Relaxed structures: Pd2Au3AgIn3

In Pd2Au3AgIn3 at 5 GPa, every Ag atom was replaced by Co, Ni or Cu. Each began in the structure of Pd2Au3AgIn3, and the atoms and the lattice relaxed at 5 GPa within its symmetry.

Pd2Au3AgIn3 (P-62m), at 5 GPa, relaxed in vdW-DF3-opt1 (Quantum ESPRESSO):
{"group": "P-62m", "cell": {"a": 7.798, "c": 2.954}, "sites": [["Ag", "1b", 0, 0, 0.5], ["Au", "3f", 0, 0.2979, 0], ["In", "3g", 0, 0.6257, 0.5], ["Pd", "2c", "1/3", "2/3", 0]]}

Pd2Au3CoIn3 (P-62m), at 5 GPa, spin-polarized, relaxed in r2SCAN (VASP):
{"group": "P-62m", "cell": {"a": 7.681, "c": 2.958}, "sites": [["Au", "3f", 0, 0.2822, 0], ["Co", "1b", 0, 0, 0.5], ["In", "3g", 0, 0.6279, 0.5], ["Pd", "2c", "1/3", "2/3", 0]]}

Pd2Au3CoIn3 (P-62m), at 5 GPa, spin-polarized, relaxed in PBEsol (GPAW):
{"group": "P-62m", "cell": {"a": 7.597, "c": 2.956}, "sites": [["Au", "3f", 0, 0.2819, 0], ["Co", "1b", 0, 0, 0.5], ["In", "3g", 0, 0.6273, 0.5], ["Pd", "2c", "1/3", "2/3", 0]]}

Pd2Au3NiIn3 (P-62m), at 5 GPa, relaxed in r2SCAN (VASP):
{"group": "P-62m", "cell": {"a": 7.604, "c": 3.0}, "sites": [["Au", "3f", 0, 0.2798, 0], ["In", "3g", 0, 0.6282, 0.5], ["Ni", "1b", 0, 0, 0.5], ["Pd", "2c", "1/3", "2/3", 0]]}

Pd2Au3NiIn3 (P-62m), at 5 GPa, relaxed in PBEsol (GPAW):
{"group": "P-62m", "cell": {"a": 7.571, "c": 2.968}, "sites": [["Au", "3f", 0, 0.2812, 0], ["In", "3g", 0, 0.6284, 0.5], ["Ni", "1b", 0, 0, 0.5], ["Pd", "2c", "1/3", "2/3", 0]]}

Pd2Au3CuIn3 (P-62m), at 5 GPa, relaxed in r2SCAN (VASP):
{"group": "P-62m", "cell": {"a": 7.688, "c": 2.959}, "sites": [["Au", "3f", 0, 0.2801, 0], ["Cu", "1b", 0, 0, 0.5], ["In", "3g", 0, 0.6254, 0.5], ["Pd", "2c", "1/3", "2/3", 0]]}

Pd2Au3CuIn3 (P-62m), at 5 GPa, relaxed in PBEsol (GPAW):
{"group": "P-62m", "cell": {"a": 7.641, "c": 2.937}, "sites": [["Au", "3f", 0, 0.2815, 0], ["Cu", "1b", 0, 0, 0.5], ["In", "3g", 0, 0.6256, 0.5], ["Pd", "2c", "1/3", "2/3", 0]]}

Pd2Au3CuIn3 (P-62m), at 5 GPa, relaxed in vdW-DF3-opt1 (Quantum ESPRESSO):
{"group": "P-62m", "cell": {"a": 7.654, "c": 2.95}, "sites": [["Au", "3f", 0, 0.2798, 0], ["Cu", "1b", 0, 0, 0.5], ["In", "3g", 0, 0.6245, 0.5], ["Pd", "2c", "1/3", "2/3", 0]]}
